Relaxed structures: Zr

Biaxial strain was applied to pure Zr in the (0001) plane. Positive strain is tensile. The atoms and the rest of the lattice relaxed, so that the only stress is the imposed one.

Zr (P63/mmc), -1% biaxial strain in the (0001) plane, relaxed in PBEsol (our DFT code):
{"group": "P6_3/mmc", "cell": {"a": 3.15, "c": 5.171}, "sites": [["Zr", "2c", "1/3", "2/3", 0.25]]}

Zr (P63/mmc), -1% biaxial strain in the (0001) plane, relaxed in r2SCAN (our DFT code):
{"group": "P6_3/mmc", "cell": {"a": 3.21, "c": 5.202}, "sites": [["Zr", "2c", "1/3", "2/3", 0.25]]}

Zr (P63/mmc), +1% biaxial strain in the (0001) plane, relaxed in PBEsol (our DFT code):
{"group": "P6_3/mmc", "cell": {"a": 3.213, "c": 5.081}, "sites": [["Zr", "2c", "1/3", "2/3", 0.25]]}

Zr (P63/mmc), +1% biaxial strain in the (0001) plane, relaxed in r2SCAN (our DFT code):
{"group": "P6_3/mmc", "cell": {"a": 3.275, "c": 5.123}, "sites": [["Zr", "2c", "1/3", "2/3", 0.25]]}

Zr (P63/mmc), +2% biaxial strain in the (0001) plane, relaxed in PBEsol (our DFT code):
{"group": "P6_3/mmc", "cell": {"a": 3.245, "c": 5.038}, "sites": [["Zr", "2c", "1/3", "2/3", 0.25]]}

Zr (P63/mmc), +2% biaxial strain in the (0001) plane, relaxed in PBE (VASP):
{"group": "P6_3/mmc", "cell": {"a": 3.292, "c": 5.1}, "sites": [["Zr", "2c", "1/3", "2/3", 0.25]]}

Zr (P63/mmc), +2% biaxial strain in the (0001) plane, relaxed in r2SCAN (our DFT code):
{"group": "P6_3/mmc", "cell": {"a": 3.308, "c": 5.085}, "sites": [["Zr", "2c", "1/3", "2/3", 0.25]]}

Zr (P63/mmc), +2% biaxial strain in the (0001) plane, other dimensions held, relaxed in PBEsol (our DFT code):
{"group": "P6_3/mmc", "cell": {"a": 3.245, "c": 5.125}, "sites": [["Zr", "2c", "1/3", "2/3", 0.25]]}

Zr (P63/mmc), +2% biaxial strain in the (0001) plane, other dimensions held, relaxed in r2SCAN (our DFT code):
{"group": "P6_3/mmc", "cell": {"a": 3.308, "c": 5.163}, "sites": [["Zr", "2c", "1/3", "2/3", 0.25]]}
